Relaxed structures: LaCuO3

In LaCuO3, one Cu atom in 8 was replaced by Na, Hf or Ta. All runs used one cell of 40 atoms, in which the atoms and the lattice relaxed.

Na substituting for Cu in LaCuO3 (R-3c), 1 in 8, relaxed in r2SCAN:
{"group": "R-3", "cell": {"a": 11.038, "c": 13.207}, "sites": [["Cu", "3b", 0, 0, 0.5], ["Cu", "9d", 0, 0.5, 0.5], ["Cu", "9e", 0, 0.5, 0], ["La", "6c", 0, 0, 0.2474], ["La", "18f", 0.001, 0.5028, 0.251], ["Na", "3a", 0, 0, 0], ["O", "18f", 0.0018, 0.7243, 0.7445], ["O", "18f", 0.0073, 0.7804, 0.2459], ["O", "18f", 0.0611, 0.8794, 0.9117], ["O", "18f", 0.0622, 0.166, 0.4163]]}

Na substituting for Cu in LaCuO3 (R-3c), 1 in 8, relaxed in PBEsol:
{"group": "R-3", "cell": {"a": 11.008, "c": 13.077}, "sites": [["Cu", "3b", 0, 0, 0.5], ["Cu", "9d", 0, 0.5, 0.5], ["Cu", "9e", 0, 0.5, 0], ["La", "6c", 0, 0, 0.2477], ["La", "18f", 0.0012, 0.5031, 0.2511], ["Na", "3a", 0, 0, 0], ["O", "18f", 0.002, 0.7225, 0.7446], ["O", "18f", 0.0072, 0.7822, 0.2454], ["O", "18f", 0.0594, 0.8775, 0.9126], ["O", "18f", 0.0604, 0.1658, 0.4159]]}

Hf substituting for Cu in LaCuO3 (R-3c), 1 in 8, relaxed in r2SCAN:
{"group": "R-3", "cell": {"a": 11.087, "c": 13.327}, "sites": [["Cu", "3b", 0, 0, 0.5], ["Cu", "9d", 0, 0.5, 0.5], ["Cu", "9e", 0, 0.5, 0], ["Hf", "3a", 0, 0, 0], ["La", "6c", 0, 0, 0.2552], ["La", "18f", 0.0125, 0.5042, 0.2493], ["O", "18f", 0.01, 0.7275, 0.7412], ["O", "18f", 0.0107, 0.7838, 0.2457], ["O", "18f", 0.0454, 0.8765, 0.9132], ["O", "18f", 0.0686, 0.1668, 0.4177]]}

Hf substituting for Cu in LaCuO3 (R-3c), 1 in 8, relaxed in PBEsol:
{"group": "R-3", "cell": {"a": 11.034, "c": 13.219}, "sites": [["Cu", "3b", 0, 0, 0.5], ["Cu", "9d", 0, 0.5, 0.5], ["Cu", "9e", 0, 0.5, 0], ["Hf", "3a", 0, 0, 0], ["La", "6c", 0, 0, 0.2551], ["La", "18f", 0.0132, 0.5043, 0.2496], ["O", "18f", 0.0088, 0.7258, 0.7398], ["O", "18f", 0.0091, 0.7842, 0.2444], ["O", "18f", 0.0441, 0.8749, 0.9131], ["O", "18f", 0.0684, 0.1668, 0.4175]]}

Hf substituting for Cu in LaCuO3 (R-3c), 1 in 8, relaxed in HSE06 (doubtful: the cells may differ in a second way, such as a distortion that only some of them made, so their differences needn't come from the stated change):
{"group": "R-3", "cell": {"a": 11.181, "c": 13.256}, "sites": [["Cu", "3b", 0, 0, 0.5], ["Cu", "9d", 0, 0.5, 0.5], ["Cu", "9e", 0, 0.5, 0], ["Hf", "3a", 0, 0, 0], ["La", "6c", 0, 0, 0.2573], ["La", "18f", 0.0108, 0.5011, 0.248], ["O", "18f", 0.023, 0.7961, 0.2501], ["O", "18f", 0.0324, 0.7322, 0.7433], ["O", "18f", 0.0406, 0.8743, 0.9099], ["O", "18f", 0.0688, 0.1736, 0.4181]]}

Ta substituting for Cu in LaCuO3 (R-3c), 1 in 8, relaxed in r2SCAN:
{"group": "R-3", "cell": {"a": 11.093, "c": 13.324}, "sites": [["Cu", "3b", 0, 0, 0.5], ["Cu", "9d", 0, 0.5, 0.5], ["Cu", "9e", 0, 0.5, 0], ["La", "6c", 0, 0, 0.2535], ["La", "18f", 0.0153, 0.503, 0.2504], ["O", "18f", 0.0062, 0.7811, 0.2438], ["O", "18f", 0.0116, 0.7292, 0.7404], ["O", "18f", 0.0349, 0.8756, 0.9157], ["O", "18f", 0.0707, 0.167, 0.4176], ["Ta", "3a", 0, 0, 0]]}

Ta substituting for Cu in LaCuO3 (R-3c), 1 in 8, relaxed in PBEsol:
{"group": "R-3", "cell": {"a": 11.04, "c": 13.214}, "sites": [["Cu", "3b", 0, 0, 0.5], ["Cu", "9d", 0, 0.5, 0.5], ["Cu", "9e", 0, 0.5, 0], ["La", "6c", 0, 0, 0.2537], ["La", "18f", 0.0159, 0.5031, 0.2505], ["O", "18f", 0.0063, 0.7825, 0.2437], ["O", "18f", 0.012, 0.7283, 0.7394], ["O", "18f", 0.0346, 0.8746, 0.9151], ["O", "18f", 0.0705, 0.1672, 0.4177], ["Ta", "3a", 0, 0, 0]]}

Ta substituting for Cu in LaCuO3 (R-3c), 1 in 8, relaxed in HSE06 (doubtful: the cells may differ in a second way, such as a distortion that only some of them made, so their differences needn't come from the stated change):
{"group": "R-3", "cell": {"a": 11.205, "c": 13.24}, "sites": [["Cu", "3b", 0, 0, 0.5], ["Cu", "9d", 0, 0.5, 0.5], ["Cu", "9e", 0, 0.5, 0], ["La", "6c", 0, 0, 0.2534], ["La", "18f", 0.0155, 0.4997, 0.2506], ["O", "18f", 0.0123, 0.7892, 0.2498], ["O", "18f", 0.0243, 0.8715, 0.9128], ["O", "18f", 0.0327, 0.6309, 0.4087], ["O", "18f", 0.0735, 0.1781, 0.4169], ["Ta", "3a", 0, 0, 0]]}
